ZrSi4Ge5 (I-4m2)

This crystal was modelled from SnSi4Ge5 (I-4m2; itself made from SiGe by substitution) by replacing Sn by Zr.

How was it computed?
We optimised the atoms and lattice with plane-wave PBEsol in VASP, keeping the symmetry. We then ran r2SCAN+rVV10 (VASP) on the result. For comparison we relaxed it with the machine-learned potential SevenNet-0.

Computing times, on virtual CPUs of a shared server
Method | k-points | One run
PBEsol (VASP) | 8×8×8 | 3.2 min on 4 CPUs
r2SCAN+rVV10 (VASP) | 8×8×8 | 5.9 min on 6 CPUs
SevenNet-0 | n/a | under 1 s on 1 CPU
One run is the wall time to compute the 10-atom cell from scratch, at fixed geometry with those k-points, plus any analysis of its bands, orbitals and charges, which differs between methods.

A machine-learned potential finds that this structure, once disturbed, distorts and gains at least 106 meV per atom. The density of states is a broadened average over interpolated bands, and can be 20% or more from the value at the Fermi level itself.

What does the calculation predict?
Method | Formation energy (eV/atom) | Volume per atom (Å³) | Density of states at E_F (states/eV per atom)
PBEsol | 0.154 | 22.55 | 0.27
SevenNet-0 | 0.092 | 23.07 | n/a
r2SCAN+rVV10 | n/a | n/a | 0.21

It has no band gap in PBEsol, and the states at the Fermi level are mainly Zr d and Ge p. The tight-binding model GFN1-xTB has no result, as it failed a test of convergence.

What is known of its stability?
At 0 K, SevenNet-0 finds it unstable against strain. In PBEsol it is unstable against its elements.

Where are the atoms?
The crystal is tetragonal (I-4m2). Its primitive cell in POSCAR format:
ZrSi4Ge5
1.0
0 2.7737 -2.7737
0 -2.7737 -2.7737
-14.6523 2.7737 0
Si Ge Zr
4 5 1
Direct
0.8922 0.1078 0.2156
0.1078 0.8922 0.7844
0.7027 0.2973 0.5947
0.2973 0.7027 0.4053
0.939 0.561 0.1221
0.561 0.939 0.8779
0.1555 0.3445 0.6889
0.75 0.75 0.5
0.3445 0.1555 0.3111
0.5 0.5 0